Relaxed structures from a DFT study of interstitial Au in HfO2 (Pca21)

They can include metastable forms and reference structures, such as a clean host or a free molecule. Learned potentials proposed many of the starting structures, and made any amorphous part.

A periodic cell (AuHf64O128, charge +3), relaxed in r2SCAN:
193
Lattice="0 10.0601 10.1175 0 10.0601 -10.1175 -10.4923 10.0601 0" pbc="T T T"
O -1.234 10.226 -8.811
O -3.825 14.911 -8.846
O -6.446 15.279 -8.841
O -9.09 19.862 -8.742
O -1.924 12.902 -8.315
O -7.132 17.896 -8.253
Hf -0.208 8.836 -7.552
Hf -5.418 13.905 -7.568
Hf -8.049 16.203 -7.551
Hf -2.817 11.234 -7.548
O -1.465 10.227 -6.283
O -4.036 14.904 -6.315
O -6.659 15.268 -6.302
O -9.4 19.948 -6.213
O -0.735 7.85 -5.771
O -3.352 12.226 -5.753
O -5.954 12.909 -5.757
O -0.739 12.908 -5.79
O -8.591 17.267 -5.775
O -3.352 17.281 -5.791
O -5.956 17.94 -5.739
O -8.666 22.321 -5.65
Hf -2.478 8.857 -5.037
Hf -5.082 11.224 -5.031
Hf -7.69 13.899 -5.03
Hf -2.461 13.91 -5.048
Hf -10.325 16.248 -5.045
Hf -5.074 16.241 -5.034
Hf -7.721 18.927 -5.011
Hf -10.431 21.316 -4.941
O -1.208 5.218 -3.782
O -3.853 9.844 -3.782
O -1.242 10.212 -3.752
O -9.085 14.898 -3.784
O -3.84 14.892 -3.789
O -6.461 15.271 -3.786
O -1.227 15.268 -3.781
O -9.091 19.932 -3.752
O -3.841 19.93 -3.782
O -6.461 20.308 -3.818
O -9.09 24.948 -3.787
O -6.478 10.24 -3.741
O -1.883 12.876 -3.283
O -9.779 17.269 -3.252
O -7.16 22.975 -3.253
O -1.912 7.873 -3.229
O -4.518 12.22 -3.223
O -7.147 12.908 -3.219
O -4.536 17.259 -3.239
O -7.158 17.96 -3.241
O -1.921 17.951 -3.225
O -9.81 22.273 -3.172
Hf -8.125 11.218 -2.675
Hf -2.763 11.196 -2.565
Hf -8.049 16.293 -2.554
Hf -0.185 3.869 -2.524
Hf -2.785 6.202 -2.507
Hf -5.416 8.832 -2.502
Hf -0.157 8.879 -2.493
Hf -5.38 13.912 -2.527
Hf -0.165 13.915 -2.498
Hf -2.799 16.258 -2.529
Hf -5.406 18.959 -2.518
Hf -8.037 21.293 -2.502
O -1.402 5.215 -1.253
O -4.043 9.89 -1.252
O -6.914 10.184 -1.264
O -9.264 14.931 -1.265
O -3.993 14.918 -1.262
O -1.383 15.314 -1.259
O -6.609 15.372 -1.287
O -4.049 19.938 -1.253
O -6.653 20.308 -1.269
O -9.265 24.954 -1.262
O -1.406 10.247 -1.238
O -9.275 19.924 -1.235
O -1.476 20.308 -1.22
O -3.158 12.296 -0.78
O -8.59 12.424 -0.772
O -8.609 27.285 -0.753
O -0.69 2.849 -0.721
O -3.335 7.218 -0.722
O -5.99 7.858 -0.725
O -0.682 7.879 -0.708
O -5.808 13.012 -0.675
O -0.649 12.964 -0.675
O -8.556 17.252 -0.706
O -3.315 17.262 -0.715
O -5.925 17.968 -0.697
O -0.698 17.962 -0.68
O -8.543 22.281 -0.694
O -3.332 22.304 -0.718
O -5.942 22.98 -0.711
Hf -2.457 3.853 0.015
Hf -5.061 6.183 0.007
Hf -2.397 8.858 0.034
Hf -2.384 13.999 0.022
Hf -7.683 14.197 -0.042
Hf -10.321 16.278 0.026
Hf -5.027 16.301 0.008
Hf -2.478 18.942 0.025
Hf -7.684 18.952 0.013
Hf -10.292 21.303 0.029
Hf -5.074 21.295 0.019
Hf -7.687 23.968 0.015
Hf -10.335 26.304 0.007
Hf -7.748 8.651 0.129
Hf -10.458 11.209 0.051
Hf -4.654 11.35 0.065
Au -7.284 11.393 0.276
O -6.106 10.068 1.116
O -1.199 5.21 1.274
O -3.612 9.976 1.294
O -1.106 10.237 1.308
O -9.054 14.923 1.277
O -3.809 14.914 1.284
O -6.442 15.247 1.278
O -1.196 15.293 1.286
O -9.03 19.933 1.286
O -3.832 19.932 1.284
O -6.441 20.308 1.28
O -9.081 24.951 1.27
O -7.256 12.789 1.733
O -4.506 7.231 1.787
O -1.88 7.863 1.813
O -9.839 12.221 1.84
O -1.888 12.924 1.8
O -9.773 17.259 1.821
O -4.53 17.261 1.823
O -7.152 17.935 1.823
O -1.919 17.932 1.829
O -9.76 22.29 1.847
O -4.54 22.295 1.823
O -7.157 22.983 1.832
O -9.753 27.323 1.792
O -4.467 12.282 1.861
Hf -2.784 6.2 2.543
Hf -0.159 13.903 2.542
Hf -5.416 18.949 2.539
Hf -0.201 3.867 2.553
Hf -5.362 8.821 2.638
Hf -0.136 8.875 2.553
Hf -2.684 11.268 2.627
Hf -5.363 13.955 2.567
Hf -8.047 16.296 2.576
Hf -2.785 16.266 2.561
Hf -8.023 21.291 2.554
Hf -8.278 11.225 2.821
O -6.731 10.201 3.73
O -1.42 5.213 3.804
O -4.043 9.895 3.812
O -1.399 10.218 3.843
O -9.286 14.889 3.805
O -4.043 14.886 3.809
O -6.649 15.264 3.791
O -1.413 15.259 3.811
O -9.274 19.922 3.805
O -4.06 19.923 3.814
O -6.656 20.297 3.824
O -9.279 24.946 3.809
O -6.018 12.869 4.262
O -0.732 12.881 4.319
O -5.963 17.93 4.344
O -0.712 7.871 4.363
O -3.336 12.244 4.389
O -8.584 17.249 4.361
O -3.344 17.241 4.354
O -8.572 22.265 4.398
Hf -2.449 8.865 5.104
Hf -5.079 11.243 5.077
Hf -2.445 13.919 5.096
Hf -7.687 13.951 5.096
Hf -10.34 16.258 5.088
Hf -5.078 16.265 5.075
Hf -7.688 18.924 5.065
Hf -10.342 21.273 5.053
O -3.834 14.914 6.333
O -6.463 15.268 6.32
O -9.111 19.89 6.309
O -1.215 10.256 6.363
O -4.547 12.238 6.862
O -1.915 12.929 6.89
O -9.795 17.254 6.894
O -4.544 17.266 6.875
O -7.157 17.93 6.87
O -9.805 22.304 6.853
Hf -0.188 8.881 7.631
Hf -2.807 11.235 7.601
Hf -5.417 13.909 7.615
Hf -8.044 16.235 7.574
O -4.029 14.903 8.861
O -6.656 15.277 8.854
O -9.394 20.063 8.869

A periodic cell (AuHf64O128, charge +1), relaxed in r2SCAN:
193
Lattice="0 10.0601 10.1175 0 10.0601 -10.1175 -10.4923 10.0601 0" pbc="T T T"
O -3.833 14.908 -8.856
O -6.448 15.277 -8.865
O -1.216 10.255 -8.835
O -9.092 19.886 -8.741
O -1.932 12.928 -8.297
O -7.163 17.915 -8.287
Hf -0.21 8.856 -7.562
Hf -2.808 11.236 -7.57
Hf -5.417 13.919 -7.593
Hf -8.045 16.247 -7.587
O -1.473 10.236 -6.29
O -4.033 14.911 -6.33
O -6.657 15.279 -6.347
O -6.715 20.283 -6.31
O -9.429 19.91 -6.163
O -0.749 7.855 -5.78
O -3.337 12.241 -5.775
O -5.95 12.923 -5.788
O -0.718 12.927 -5.775
O -8.581 17.261 -5.76
O -3.335 17.282 -5.792
O -5.969 17.945 -5.743
O -8.657 22.251 -5.462
Hf -5.081 11.236 -5.068
Hf -7.697 13.919 -5.081
Hf -2.457 13.925 -5.062
Hf -10.338 16.247 -5.078
Hf -5.069 16.266 -5.061
Hf -2.485 8.86 -5.045
Hf -7.715 18.925 -4.992
Hf -10.449 21.33 -4.899
O -1.209 5.211 -3.797
O -3.855 9.871 -3.804
O -6.47 10.256 -3.814
O -9.088 14.902 -3.825
O -3.83 14.914 -3.805
O -6.47 15.297 -3.841
O -1.219 15.284 -3.793
O -3.817 19.935 -3.784
O -6.452 20.32 -3.782
O -9.084 24.949 -3.799
O -1.262 10.21 -3.746
O -9.097 19.931 -3.725
O -4.524 12.235 -3.259
O -7.149 12.934 -3.281
O -1.9 12.896 -3.283
O -9.792 17.291 -3.282
O -1.919 7.873 -3.233
O -4.535 17.274 -3.247
O -7.151 17.987 -3.226
O -1.903 17.964 -3.226
O -7.198 23.009 -3.179
O -9.861 22.248 -3.094
Hf -8.032 11.232 -2.597
Hf -5.391 13.929 -2.579
Hf -8.072 16.328 -2.627
Hf -0.191 3.835 -2.547
Hf -2.801 6.199 -2.517
Hf -5.441 8.879 -2.539
Hf -0.167 8.894 -2.504
Hf -2.788 11.222 -2.548
Hf -0.173 13.939 -2.498
Hf -2.789 16.274 -2.53
Hf -5.394 18.965 -2.504
Hf -8.043 21.303 -2.495
O -9.325 15.01 -1.353
O -6.605 15.432 -1.378
O -1.421 5.212 -1.263
O -3.996 9.835 -1.289
O -6.649 10.273 -1.295
O -1.399 10.265 -1.25
O -4.016 14.915 -1.277
O -1.404 15.297 -1.265
O -4.014 19.933 -1.256
O -6.65 20.314 -1.258
O -9.275 24.974 -1.265
O -9.273 19.915 -1.225
O -8.64 12.425 -0.904
O -5.962 7.872 -0.752
O -3.275 12.242 -0.75
O -5.899 13 -0.795
O -0.697 2.859 -0.705
O -3.317 7.195 -0.706
O -0.691 7.901 -0.718
O -0.692 12.951 -0.68
O -8.554 17.245 -0.715
O -3.315 17.267 -0.712
O -5.917 17.979 -0.688
O -0.692 17.964 -0.7
O -8.556 22.279 -0.672
O -3.309 22.282 -0.693
O -5.934 22.983 -0.704
O -8.575 27.337 -0.712
Hf -7.769 14.274 -0.233
Hf -2.464 3.858 0.006
Hf -5.076 6.199 -0.014
Hf -7.677 8.87 0.046
Hf -2.425 8.882 0.01
Hf -10.353 11.228 0.044
Hf -4.908 11.211 -0.044
Hf -2.436 13.944 0.009
Hf -10.358 16.303 0.01
Hf -5.037 16.283 0.006
Hf -7.685 18.946 0.01
Hf -2.449 18.955 0.01
Hf -10.31 21.302 0.015
Hf -5.069 21.298 0.014
Hf -7.682 23.975 0.003
Hf -10.309 26.332 0.013
Au -7.337 11.968 0.714
O -6.246 10.049 1.167
O -9.077 14.905 1.21
O -6.477 15.168 1.211
O -1.216 5.228 1.262
O -3.726 9.921 1.251
O -1.16 10.24 1.282
O -3.824 14.915 1.269
O -1.208 15.284 1.263
O -9.055 19.922 1.285
O -3.828 19.926 1.272
O -6.447 20.299 1.268
O -9.076 24.957 1.254
O -4.527 7.212 1.796
O -1.895 7.877 1.806
O -4.552 12.247 1.798
O -1.924 12.923 1.811
O -4.547 17.246 1.819
O -9.784 17.251 1.814
O -7.153 17.911 1.81
O -1.929 17.95 1.809
O -9.787 22.287 1.83
O -4.545 22.289 1.817
O -7.16 22.981 1.815
O -9.806 27.301 1.839
O -9.838 12.233 1.881
Hf -0.207 3.881 2.538
Hf -2.795 6.208 2.526
Hf -0.154 8.883 2.543
Hf -0.17 13.909 2.524
Hf -8.041 16.253 2.541
Hf -2.788 16.261 2.534
Hf -5.42 18.945 2.534
Hf -8.035 21.297 2.532
Hf -5.392 8.842 2.582
Hf -2.764 11.242 2.556
O -7.172 12.893 2.592
Hf -5.371 13.921 2.61
Hf -8.289 11.2 2.934
O -1.411 5.227 3.793
O -4.045 9.886 3.797
O -1.411 10.236 3.804
O -9.267 14.881 3.776
O -4.008 14.903 3.804
O -6.612 15.333 3.787
O -1.414 15.27 3.791
O -9.282 19.924 3.806
O -4.062 19.935 3.793
O -6.669 20.303 3.786
O -9.289 24.956 3.778
O -0.71 12.911 4.333
O -8.576 17.248 4.333
O -3.348 17.257 4.33
O -8.572 22.284 4.341
O -0.702 7.879 4.355
O -3.314 12.231 4.351
O -5.95 17.962 4.355
O -5.825 13.021 4.607
Hf -7.699 18.938 5.05
Hf -2.437 8.882 5.077
Hf -5.051 11.239 5.117
Hf -7.654 13.938 5.069
Hf -2.45 13.918 5.067
Hf -10.313 16.255 5.07
Hf -5.078 16.271 5.071
Hf -10.323 21.292 5.053
O -1.195 10.25 6.339
O -3.838 14.899 6.325
O -6.48 15.298 6.324
O -9.081 19.917 6.332
O -9.785 22.299 6.828
O -4.527 12.201 6.939
O -1.917 12.918 6.878
O -9.788 17.262 6.876
O -4.541 17.263 6.871
O -7.171 17.95 6.859
Hf -0.151 8.894 7.615
Hf -2.779 11.231 7.614
Hf -5.429 13.907 7.582
Hf -8.041 16.262 7.595
O -4.044 14.896 8.85
O -6.655 15.279 8.847
O -1.392 10.26 8.878
O -9.261 20.004 8.9

A periodic cell (AuHf64O128, charge -1), relaxed in r2SCAN:
193
Lattice="0 10.0601 10.1175 0 10.0601 -10.1175 -10.4923 10.0601 0" pbc="T T T"
O -3.844 14.899 -8.856
O -6.451 15.274 -8.875
O -1.228 10.257 -8.837
O -9.147 19.796 -8.757
O -1.963 12.952 -8.253
O -7.18 17.891 -8.266
Hf -0.186 8.859 -7.553
Hf -2.808 11.231 -7.572
Hf -5.416 13.917 -7.609
Hf -8.059 16.243 -7.582
O -6.661 15.276 -6.35
O -1.462 10.229 -6.288
O -4.044 14.91 -6.334
O -9.387 19.959 -6.194
O -0.724 7.859 -5.752
O -3.326 12.235 -5.778
O -5.938 12.916 -5.827
O -8.584 17.265 -5.758
O -3.346 17.285 -5.804
O -0.703 12.939 -5.734
O -5.978 17.949 -5.735
O -8.644 22.214 -5.299
Hf -5.085 11.235 -5.076
Hf -7.697 13.904 -5.095
Hf -2.46 13.916 -5.053
Hf -5.077 16.262 -5.062
Hf -2.476 8.852 -5.041
Hf -10.337 16.23 -5.042
Hf -7.719 18.951 -5.039
Hf -10.45 21.31 -4.899
O -1.15 5.158 -3.764
O -3.848 9.865 -3.8
O -6.459 10.239 -3.849
O -9.033 14.89 -3.797
O -3.826 14.92 -3.812
O -6.457 15.297 -3.841
O -1.221 15.283 -3.788
O -3.818 19.919 -3.781
O -6.458 20.321 -3.811
O -9.077 24.947 -3.802
O -1.27 10.203 -3.739
O -9.111 19.902 -3.735
O -7.096 12.885 -3.383
O -4.508 12.238 -3.284
O -1.912 12.899 -3.264
O -9.79 17.28 -3.269
O -4.535 17.272 -3.252
O -1.906 7.849 -3.243
O -7.159 17.995 -3.247
O -1.901 17.957 -3.231
O -7.188 23.005 -3.151
O -9.894 22.216 -3.043
Hf -8.053 11.25 -2.63
Hf -5.401 13.917 -2.591
Hf -8.061 16.332 -2.6
Hf -2.769 6.172 -2.504
Hf -5.447 8.875 -2.545
Hf -0.164 8.883 -2.504
Hf -2.805 11.22 -2.532
Hf -0.172 13.934 -2.501
Hf -2.794 16.273 -2.528
Hf -5.406 18.959 -2.518
Hf -8.056 21.302 -2.521
Hf -0.065 3.719 -2.435
O -6.683 10.236 -1.36
O -6.63 15.39 -1.359
O -4.026 9.847 -1.272
O -8.809 12.665 -1.281
O -4.024 14.914 -1.289
O -9.348 15.102 -1.323
O -1.404 15.297 -1.267
O -4.015 19.914 -1.257
O -6.65 20.311 -1.281
O -9.276 24.967 -1.265
O -1.426 5.182 -1.235
O -1.411 10.264 -1.249
O -9.277 19.918 -1.238
O -5.908 12.973 -0.856
O -5.988 7.816 -0.81
O -3.313 7.191 -0.704
O -0.703 7.902 -0.721
O -3.296 12.246 -0.734
O -0.696 12.957 -0.673
O -8.562 17.288 -0.714
O -3.319 17.253 -0.708
O -5.92 17.96 -0.706
O -0.689 17.958 -0.704
O -8.545 22.269 -0.674
O -3.301 22.265 -0.685
O -5.921 22.981 -0.697
O -8.58 27.331 -0.714
O -0.713 2.834 -0.605
Hf -7.803 14.174 -0.227
Hf -2.472 3.846 0.018
Hf -5.082 6.195 -0.033
Hf -2.44 8.894 0.012
Hf -4.967 11.238 -0.004
Hf -2.45 13.946 -0.002
Hf -10.368 16.311 0.02
Hf -5.059 16.252 0.008
Hf -7.68 18.947 0.003
Hf -2.447 18.939 0.013
Hf -10.312 21.302 -0.006
Hf -5.063 21.289 0
Hf -7.682 23.969 -0.007
Hf -10.309 26.329 0.013
Hf -7.674 8.871 0.053
Hf -10.309 11.206 0.11
Au -7.451 11.815 0.648
O -6.106 9.839 1.05
O -9.113 14.872 1.212
O -6.494 15.139 1.224
O -1.237 5.242 1.279
O -3.668 9.966 1.269
O -1.132 10.234 1.273
O -3.832 14.913 1.251
O -1.217 15.278 1.263
O -9.048 19.919 1.266
O -3.827 19.917 1.269
O -6.435 20.29 1.251
O -9.078 24.942 1.253
O -4.519 7.205 1.776
O -1.896 7.872 1.802
O -1.945 12.927 1.795
O -9.771 17.243 1.814
O -4.547 17.239 1.81
O -7.149 17.897 1.813
O -1.924 17.944 1.814
O -9.794 22.286 1.811
O -4.546 22.28 1.808
O -7.156 22.978 1.797
O -4.626 12.241 1.871
O -9.829 27.265 1.853
O -9.915 12.193 1.984
Hf -2.799 6.198 2.521
Hf -0.148 8.869 2.523
Hf -0.174 13.908 2.516
Hf -8.037 16.213 2.539
Hf -2.795 16.24 2.527
Hf -5.415 18.936 2.531
Hf -8.028 21.293 2.504
Hf -0.221 3.899 2.554
Hf -5.367 8.823 2.585
Hf -2.753 11.26 2.575
Hf -5.459 13.915 2.667
Hf -8.245 11.378 2.965
O -7.398 13.254 2.991
O -6.685 10.269 3.748
O -1.434 5.222 3.805
O -4.026 9.875 3.805
O -1.41 10.214 3.782
O -9.312 14.935 3.788
O -4.007 14.889 3.795
O -1.413 15.268 3.806
O -6.564 15.458 3.825
O -9.268 19.906 3.773
O -4.054 19.941 3.787
O -6.665 20.309 3.757
O -9.301 24.946 3.793
O -0.706 7.876 4.346
O -0.724 12.881 4.276
O -8.575 17.258 4.33
O -3.333 17.257 4.316
O -8.569 22.281 4.281
O -3.273 12.206 4.398
O -5.91 18.001 4.37
O -5.739 13.046 4.689
Hf -7.626 13.928 5.031
Hf -7.682 18.933 5.032
Hf -10.325 21.266 4.987
Hf -2.437 8.877 5.069
Hf -5.023 11.235 5.123
Hf -2.409 13.91 5.104
Hf -10.312 16.266 5.086
Hf -5.055 16.282 5.079
O -1.195 10.236 6.317
O -3.804 14.895 6.329
O -6.456 15.287 6.33
O -9.081 19.897 6.314
O -9.8 22.279 6.659
O -7.165 17.928 6.825
O -1.875 12.897 6.929
O -9.786 17.259 6.89
O -4.516 17.258 6.88
O -4.511 12.179 6.968
Hf -0.148 8.903 7.609
Hf -2.765 11.217 7.618
Hf -5.427 13.894 7.57
Hf -8.028 16.254 7.587
O -4.046 14.886 8.848
O -6.659 15.256 8.84
O -1.387 10.244 8.876
O -9.268 20.043 8.883

A periodic cell (AuHf64O128, charge -3), relaxed in r2SCAN:
193
Lattice="0 10.0601 10.1175 0 10.0601 -10.1175 -10.4923 10.0601 0" pbc="T T T"
O -1.153 10.164 -8.945
O -3.797 14.884 -8.869
O -9.05 19.948 -8.864
O -6.422 15.259 -8.845
O -1.847 12.858 -8.436
O -7.152 17.953 -8.275
Hf -2.794 11.159 -7.935
Hf -0.15 8.882 -7.586
Hf -5.372 13.86 -7.57
Hf -8.013 16.256 -7.58
O -1.291 10.282 -6.412
O -4.104 15.001 -6.359
O -6.676 15.292 -6.306
O -9.23 19.898 -6.338
O -6.136 12.86 -5.961
O -3.409 17.437 -5.935
O -0.717 7.882 -5.806
O -8.58 17.254 -5.771
O -8.567 22.264 -5.758
O -0.682 12.953 -5.697
O -5.948 17.955 -5.741
Au -3.07 11.747 -5.469
Hf -2.482 8.909 -5.083
Hf -7.716 13.971 -5.092
Hf -10.341 16.275 -5.066
Hf -7.689 18.944 -5.065
Hf -10.322 21.273 -5.081
Hf -5.065 16.263 -4.967
Hf -2.485 14.06 -4.759
Hf -5.338 11.712 -4.464
O -4.553 13.69 -4.076
O -3.325 15.697 -4.062
O -3.841 19.945 -3.853
O -1.211 5.222 -3.805
O -3.978 9.687 -3.774
O -1.187 10.177 -3.809
O -9.101 14.877 -3.781
O -9.087 19.928 -3.808
O -6.476 20.334 -3.817
O -8.991 24.974 -3.781
O -6.59 10.215 -3.75
O -0.994 15.233 -3.71
O -6.545 15.34 -3.728
O -7.058 12.79 -3.384
O -9.804 17.247 -3.258
O -1.917 18.045 -3.272
O -7.171 22.964 -3.262
O -1.923 7.866 -3.223
O -7.225 17.991 -3.22
O -9.828 22.263 -3.235
O -4.624 17.313 -3.1
O -1.991 13.091 -2.877
Hf -0.174 3.864 -2.542
Hf -2.801 6.199 -2.537
Hf -5.411 8.863 -2.534
Hf -0.178 8.881 -2.524
Hf -8.085 11.166 -2.522
Hf -2.834 11.21 -2.542
Hf -8.068 16.282 -2.52
Hf -5.453 18.979 -2.537
Hf -8.058 21.288 -2.549
O -4.81 11.868 -2.421
Hf -0.11 13.883 -2.436
Hf -2.67 16.425 -2.39
Hf -5.497 13.907 -2.346
O -4.018 14.935 -1.352
O -4.025 19.938 -1.358
O -1.406 5.212 -1.271
O -1.369 10.256 -1.283
O -9.265 19.918 -1.266
O -6.679 20.318 -1.275
O -3.963 9.743 -1.235
O -6.669 10.218 -1.246
O -9.302 14.905 -1.249
O -6.708 15.284 -1.215
O -1.363 15.31 -1.203
O -9.249 24.986 -1.24
O -0.684 2.852 -0.763
O -0.736 17.9 -0.812
O -8.578 22.307 -0.757
O -3.308 22.27 -0.755
O -5.957 22.97 -0.77
O -3.292 7.148 -0.702
O -5.95 7.856 -0.699
O -0.697 7.881 -0.712
O -8.553 12.242 -0.73
O -8.588 17.262 -0.695
O -5.962 17.969 -0.687
O -8.574 27.341 -0.709
O -0.621 12.964 -0.575
O -3.36 17.282 -0.622
O -3.222 12.158 -0.513
O -5.985 12.995 -0.484
Hf -5.03 11.229 -0.09
Hf -5.103 21.268 -0.084
Hf -2.443 3.854 -0.027
Hf -5.045 6.18 -0.007
Hf -7.658 8.875 0.032
Hf -2.442 8.877 -0.008
Hf -10.297 11.266 -0.005
Hf -2.415 13.905 0.002
Hf -10.337 16.26 0.03
Hf -5.095 16.286 0.026
Hf -7.698 18.943 0.022
Hf -2.419 18.946 -0.047
Hf -10.302 21.276 0.014
Hf -7.672 23.97 -0.002
Hf -10.302 26.324 0.015
Hf -7.747 13.93 0.084
O -3.909 19.846 1.093
O -3.827 14.906 1.221
O -6.452 20.322 1.249
O -1.211 5.203 1.286
O -3.827 9.865 1.259
O -6.416 10.25 1.26
O -1.206 10.252 1.252
O -9.106 14.921 1.301
O -6.471 15.292 1.284
O -1.192 15.289 1.285
O -9.066 19.944 1.275
O -9.055 24.963 1.271
O -4.543 7.209 1.746
O -4.513 22.28 1.662
O -7.156 22.957 1.735
O -1.904 7.884 1.809
O -9.785 12.238 1.818
O -4.567 12.224 1.837
O -9.79 17.274 1.822
O -7.172 17.935 1.804
O -1.901 17.933 1.771
O -9.78 22.281 1.834
O -9.761 27.324 1.806
O -7.218 12.956 1.904
O -1.923 12.962 1.865
O -4.566 17.223 1.864
Hf -5.371 8.876 2.537
Hf -0.181 8.89 2.534
Hf -8.016 11.221 2.541
Hf -2.821 11.259 2.491
Hf -5.419 13.909 2.517
Hf -0.164 13.91 2.523
Hf -8.039 16.273 2.545
Hf -2.799 16.273 2.532
Hf -0.23 3.842 2.601
Hf -2.822 6.203 2.556
Hf -5.406 18.973 2.568
Hf -7.997 21.305 2.557
O -3.781 19.654 3.567
O -1.422 5.263 3.843
O -4.045 9.942 3.758
O -6.641 10.248 3.786
O -1.424 10.27 3.76
O -9.281 14.887 3.808
O -4.035 14.878 3.765
O -6.658 15.283 3.798
O -1.403 15.281 3.787
O -9.303 19.942 3.796
O -6.703 20.22 3.763
O -9.285 24.969 3.795
O -3.317 12.242 4.344
O -5.94 12.933 4.345
O -0.698 12.936 4.347
O -8.574 17.258 4.331
O -8.609 22.315 4.34
O -0.701 7.906 4.361
O -3.284 17.171 4.421
O -5.937 17.923 4.358
Hf -2.466 8.923 5.005
Hf -5.075 11.247 5.042
Hf -2.449 13.926 5.04
Hf -7.685 18.936 5.041
Hf -10.323 21.309 5.034
Hf -7.693 13.917 5.051
Hf -5.059 16.248 5.062
Hf -10.307 16.255 5.068
O -1.213 10.304 6.292
O -3.825 14.865 6.307
O -6.432 15.253 6.313
O -9.121 19.91 6.31
O -7.15 17.918 6.847
O -4.541 12.225 6.86
O -1.908 12.931 6.858
O -4.578 17.171 6.933
O -9.771 17.281 6.87
O -9.755 22.294 6.873
Hf -0.163 8.918 7.541
Hf -2.788 11.233 7.544
Hf -5.414 13.912 7.568
Hf -8.02 16.27 7.592
O -1.396 10.258 8.808
O -4.028 14.86 8.837
O -6.645 15.277 8.845
O -9.29 19.937 8.847
